Relaxed structures: Co2FeAl

In Co2FeAl, one Co atom in 16 was replaced by Cu, Zn or Pt. All runs used one cell of 32 atoms, in which the atoms and the lattice relaxed.

Cu substituting for Co in Co2FeAl (Fm-3m), 1 in 16, spin-polarized, relaxed in r2SCAN:
{"group": "F-43m", "cell": {"a": 11.37}, "sites": [["Al", "16e", 0.124, 0.124, 0.376], ["Al", "16e", 0.1268, 0.1268, 0.8732], ["Co", "4b", 0, 0, 0.5], ["Co", "4c", 0.25, 0.25, 0.25], ["Co", "4d", 0.25, 0.25, 0.75], ["Co", "24f", 0, 0, 0.2479], ["Co", "24g", 0.0002, 0.25, 0.25], ["Cu", "4a", 0, 0, 0], ["Fe", "16e", 0.125, 0.125, 0.625], ["Fe", "16e", 0.1282, 0.1282, 0.1282]]}

Cu substituting for Co in Co2FeAl (Fm-3m), 1 in 16, spin-polarized, relaxed in PBEsol:
{"group": "F-43m", "cell": {"a": 11.269}, "sites": [["Al", "16e", 0.1248, 0.1248, 0.3752], ["Al", "16e", 0.1254, 0.1254, 0.8746], ["Co", "4b", 0, 0, 0.5], ["Co", "4c", 0.25, 0.25, 0.25], ["Co", "4d", 0.25, 0.25, 0.75], ["Co", "24f", 0, 0, 0.2503], ["Co", "24g", 0.0003, 0.25, 0.75], ["Cu", "4a", 0, 0, 0], ["Fe", "16e", 0.1249, 0.1249, 0.6249], ["Fe", "16e", 0.1263, 0.1263, 0.1263]]}

Zn substituting for Co in Co2FeAl (Fm-3m), 1 in 16, spin-polarized, relaxed in r2SCAN:
{"group": "F-43m", "cell": {"a": 11.396}, "sites": [["Al", "16e", 0.124, 0.124, 0.376], ["Al", "16e", 0.1287, 0.1287, 0.8713], ["Co", "4b", 0, 0, 0.5], ["Co", "4c", 0.25, 0.25, 0.25], ["Co", "4d", 0.25, 0.25, 0.75], ["Co", "24f", 0, 0, 0.2478], ["Co", "24g", 0.0001, 0.25, 0.25], ["Fe", "16e", 0.1247, 0.1247, 0.6247], ["Fe", "16e", 0.1286, 0.1286, 0.1286], ["Zn", "4a", 0, 0, 0]]}

Zn substituting for Co in Co2FeAl (Fm-3m), 1 in 16, spin-polarized, relaxed in PBEsol:
{"group": "F-43m", "cell": {"a": 11.292}, "sites": [["Al", "16e", 0.1247, 0.1247, 0.3753], ["Al", "16e", 0.1277, 0.1277, 0.8723], ["Co", "4b", 0, 0, 0.5], ["Co", "4c", 0.25, 0.25, 0.25], ["Co", "4d", 0.25, 0.25, 0.75], ["Co", "24f", 0, 0, 0.2493], ["Co", "24g", 0.0001, 0.25, 0.25], ["Fe", "16e", 0.1246, 0.1246, 0.6246], ["Fe", "16e", 0.1267, 0.1267, 0.1267], ["Zn", "4a", 0, 0, 0]]}

Pt substituting for Co in Co2FeAl (Fm-3m), 1 in 16, spin-polarized, relaxed in r2SCAN:
{"group": "F-43m", "cell": {"a": 11.397}, "sites": [["Al", "16e", 0.1239, 0.1239, 0.3761], ["Al", "16e", 0.1279, 0.1279, 0.8721], ["Co", "4b", 0, 0, 0.5], ["Co", "4c", 0.25, 0.25, 0.25], ["Co", "4d", 0.25, 0.25, 0.75], ["Co", "24f", 0, 0, 0.2497], ["Co", "24g", 0.0004, 0.25, 0.25], ["Fe", "16e", 0.1248, 0.1248, 0.6248], ["Fe", "16e", 0.1295, 0.1295, 0.1295], ["Pt", "4a", 0, 0, 0]]}

Pt substituting for Co in Co2FeAl (Fm-3m), 1 in 16, spin-polarized, relaxed in PBEsol:
{"group": "F-43m", "cell": {"a": 11.327}, "sites": [["Al", "16e", 0.124, 0.124, 0.376], ["Al", "16e", 0.128, 0.128, 0.872], ["Co", "4b", 0, 0, 0.5], ["Co", "4c", 0.25, 0.25, 0.25], ["Co", "4d", 0.25, 0.25, 0.75], ["Co", "24f", 0, 0, 0.2497], ["Co", "24g", 0.0005, 0.25, 0.25], ["Fe", "16e", 0.1248, 0.1248, 0.6248], ["Fe", "16e", 0.1295, 0.1295, 0.1295], ["Pt", "4a", 0, 0, 0]]}
